Relaxed structures: Hf2TaNbC4

One point defect at a time was put into Hf2TaNbC4: Hf vacancy; Ta vacancy. The perfect cell has 32 atoms. Its lattice was held, and the atoms relaxed.

A neutral Hf vacancy in Hf2TaNbC4 (R-3m), 32-atom cell, relaxed in r2SCAN:
{"group": "R3m", "cell": {"a": 6.427, "c": 31.58}, "sites": [["C", "3a", 0, 0, 0.1254], ["C", "3a", 0, 0, 0.3737], ["C", "3a", 0, 0, 0.6271], ["C", "3a", 0, 0, 0.8735], ["C", "9b", 0.0002, 0.5001, 0.8743], ["C", "9b", 0.0067, 0.5033, 0.1278], ["C", "9b", 0.1671, 0.3341, 0.9596], ["C", "9b", 0.17, 0.3401, 0.7047], ["Hf", "3a", 0, 0, 0.2499], ["Hf", "9b", 0.0001, 0.5, 0.7502], ["Hf", "9b", 0.1668, 0.3335, 0.5832], ["Nb", "3a", 0, 0, 0.5008], ["Nb", "9b", 0.007, 0.5035, 0.4979], ["Ta", "3a", 0, 0, 0.9994], ["Ta", "9b", 0.1702, 0.3404, 0.3356]]}

A neutral Hf vacancy in Hf2TaNbC4 (R-3m), 32-atom cell, relaxed in PBEsol:
{"group": "R3m", "cell": {"a": 6.384, "c": 31.387}, "sites": [["C", "3a", 0, 0, 0.1265], ["C", "3a", 0, 0, 0.3731], ["C", "3a", 0, 0, 0.6263], ["C", "3a", 0, 0, 0.8744], ["C", "9b", 0.0007, 0.5003, 0.3737], ["C", "9b", 0.0053, 0.5027, 0.6282], ["C", "9b", 0.1667, 0.3335, 0.4593], ["C", "9b", 0.1692, 0.3383, 0.2057], ["Hf", "3a", 0, 0, 0.7501], ["Hf", "9b", 0.0001, 0.5, 0.7501], ["Hf", "9b", 0.1667, 0.3335, 0.5832], ["Nb", "3a", 0, 0, 0.4992], ["Nb", "9b", 0.1696, 0.3393, 0.8352], ["Ta", "3a", 0, 0, 0.0007], ["Ta", "9b", 0.0061, 0.503, 0.998]]}

A neutral Ta vacancy in Hf2TaNbC4 (R-3m), 32-atom cell, relaxed in r2SCAN:
{"group": "R-3m", "cell": {"a": 6.427, "c": 31.58}, "sites": [["C", "6c", 0, 0, 0.1256], ["C", "6c", 0, 0, 0.3729], ["C", "18h", 0.0015, 0.5008, 0.1265], ["C", "18h", 0.0134, 0.5067, 0.3745], ["Hf", "6c", 0, 0, 0.2497], ["Hf", "18h", 0.005, 0.5025, 0.7477], ["Nb", "3b", 0, 0, 0.5], ["Nb", "9d", 0, 0.5, 0.5], ["Ta", "9e", 0, 0.5, 0]]}

A neutral Ta vacancy in Hf2TaNbC4 (R-3m), 32-atom cell, relaxed in PBEsol:
{"group": "R-3m", "cell": {"a": 6.384, "c": 31.387}, "sites": [["C", "6c", 0, 0, 0.1258], ["C", "6c", 0, 0, 0.373], ["C", "18h", 0.0013, 0.5007, 0.1264], ["C", "18h", 0.0116, 0.5058, 0.3742], ["Hf", "6c", 0, 0, 0.2494], ["Hf", "18h", 0.0041, 0.5021, 0.748], ["Nb", "3b", 0, 0, 0.5], ["Nb", "9d", 0, 0.5, 0.5], ["Ta", "9e", 0, 0.5, 0]]}
